Computed properties of Zr3S3SeTe2 (Cm)

This crystal was derived from Mo3S3SeTe2 (Cm; itself made from MoS2 by substitution) by replacing Mo by Zr.

We optimised the atoms and lattice with plane-wave r2SCAN+D3(BJ) in our DFT code, keeping the symmetry. We then ran the hybrid HSE06+D3(BJ) (our DFT code) and TASK (VASP) on the result. For comparison we relaxed it with rVV10 (our DFT code).

Computing times, on virtual CPUs of a shared AMD EPYC server
Method | k-points | One run
r2SCAN+D3(BJ) (our DFT code) | 6×6×5 | 2.2 min on 1 CPU
r2SCAN+D3(BJ) (VASP) | 6×6×5 | not given
rVV10 (our DFT code) | 6×6×5 | 83 s on 1 CPU
r2SCAN (our DFT code) | 6×6×5 | 1.9 min on 2 CPUs
TASK (VASP) | 6×6×5 | not given
HISS (our DFT code) | 4×4×3 | 76 s on 2 CPUs
HSE06+D3(BJ) (our DFT code) | 6×6×5 | 2.4 min on 6 CPUs
One run is the wall time to compute the 9-atom cell from scratch, at fixed geometry with those k-points, plus any analysis of its bands, orbitals and charges, which differs between methods.

Spin-orbit coupling is left out of the properties listed below, though the crystal holds Te. The formation energy's elemental references include the S8 molecule. TASK is a meta-GGA for band gaps, whose exchange depends strongly on the kinetic energy density, with LDA correlation.

The crystal is monoclinic, Cm (No. 8), with a = 6.392 Å, b = 11.057 Å, c = 6.960 Å, β = 105.1°. Its sites are S 4b (0.066, 0.3346, 0.224), 2a (0.942, 0, 0.792); Se 2a (0.073, 0, 0.272); Zr 4b (0.170, 0.1643, 0.020), 2a (0.674, 0, 0.008); Te 4b (0.418, 0.1691, 0.717).

Band gap (eV): r2SCAN+D3(BJ) gives 0.44, HSE06+D3(BJ) gives 0.84, rVV10 gives 0.17, TASK gives 0.86
Formation energy (eV/atom): r2SCAN+D3(BJ) gives −1.388, rVV10 gives −1.197
Volume per atom (Å³): r2SCAN+D3(BJ) gives 26.38, rVV10 gives 26.82

In r2SCAN+D3(BJ) the gap is indirect; the valence edge is mainly Te p and S p; the conduction edge is mainly Zr d.